Relaxed structures: SnZnO2

In SnZnO2, every Zn atom was replaced by Mg, Cu or Cd. Each began in the structure of SnZnO2, and the atoms and the lattice relaxed within its symmetry.

SnCuO2 (Pm), relaxed in PBE (VASP):
{"group": "Pm", "cell": {"a": 4.598, "b": 3.353, "c": 10.711, "beta": 96.25}, "sites": [["Cu", "1a", 0.3486, 0, 0.4666], ["Cu", "1a", 0.6546, 0, 0.133], ["Cu", "1b", 0.4754, 0.5, 0.6968], ["O", "1a", 0.2062, 0, 0.6307], ["O", "1a", 0.5964, 0, 0.3252], ["O", "1a", 0.9293, 0, 0.983], ["O", "1b", 0.218, 0.5, 0.8371], ["O", "1b", 0.6171, 0.5, 0.5319], ["O", "1b", 0.9269, 0.5, 0.1896], ["Sn", "1a", 0.9288, 0, 0.7725], ["Sn", "1b", 0.212, 0.5, 0.0481], ["Sn", "1b", 0.8865, 0.5, 0.3856]]}

SnCdO2 (Pm), held on the lattice of SnZnO2, relaxed in PBE (VASP):
{"group": "Pm", "cell": {"a": 4.94, "b": 3.501, "c": 11.185, "beta": 91.3}, "sites": [["Cd", "1a", 0.3024, 0, 0.4626], ["Cd", "1a", 0.6272, 0, 0.1242], ["Cd", "1b", 0.5254, 0.5, 0.7018], ["O", "1a", 0.2448, 0, 0.6587], ["O", "1a", 0.6317, 0, 0.3216], ["O", "1a", 0.9625, 0, 0.9884], ["O", "1b", 0.1915, 0.5, 0.8491], ["O", "1b", 0.5878, 0.5, 0.5092], ["O", "1b", 0.9127, 0.5, 0.1795], ["Sn", "1a", 0.9698, 0, 0.7901], ["Sn", "1b", 0.1861, 0.5, 0.0432], ["Sn", "1b", 0.8581, 0.5, 0.3716]]}
